Monoclinic BiSbBr6 from first principles

The starting structure is that of BiBr3 (C2/m), with half of the Bi replaced by Sb in one ordered arrangement.

Structure relaxed by PBE+D3(BJ) in the program GPAW. Also run on that structure: the hybrid HSE06+D3(BJ) (VASP). Relaxed separately: the machine-learned potential PET-MAD-S 1.6+D3(BJ).

Computing times, on virtual CPUs of a shared server
Method | k-points | One run
PBE+D3(BJ) (GPAW) | 4×4×4 | 3.2 min on 4 CPUs
r2SCAN+D3(BJ) (VASP) | 4×4×4 | not given
HSE06+D3(BJ) (VASP) | 2×2×2 | not given
PET-MAD-S 1.6+D3(BJ) | n/a | under 1 s on 1 CPU
One run is the wall time to compute the 8-atom cell from scratch, at fixed geometry with those k-points, plus any analysis of its bands, orbitals and charges, which differs between methods.

Spin-orbit coupling is left out of the properties listed below, though the crystal holds Bi and Sb. The formation energy's elemental references include the Br2 molecule.

data_BiSbBr6
_symmetry_space_group_name_H-M 'C2'
_symmetry_Int_Tables_number 5
_cell_length_a 7.066
_cell_length_b 12.244
_cell_length_c 6.83
_cell_angle_alpha 90
_cell_angle_beta 109.89
_cell_angle_gamma 90
loop_
_atom_site_label
_atom_site_fract_x
_atom_site_fract_y
_atom_site_fract_z
Br1 0.2572 0.3321 0.2543
Br2 0.2518 0.1713 0.7443
Br3 0.2573 0.4967 0.7392
Sb1 0 0.8334 0
Bi1 0 0.1663 0

At 0 K, local-orbital vdW-DF-cx in the program SIESTA finds no imaginary vibration at the zone centre.

Property | Method and value
Band gap (eV) | PBE+D3(BJ) gives 2.28, HSE06+D3(BJ) gives 2.98
Formation energy (eV/atom) | PBE+D3(BJ) gives −0.912, PET-MAD-S 1.6+D3(BJ) gives −0.953
Volume per atom (Å³) | PBE+D3(BJ) gives 34.73, PET-MAD-S 1.6+D3(BJ) gives 34.24
Bulk modulus (GPa) | PET-MAD-S 1.6+D3(BJ) gives 13

In PBE+D3(BJ) the gap is direct; the valence edge is mainly Br p; the conduction edge is mainly Sb p, Br p and Bi p.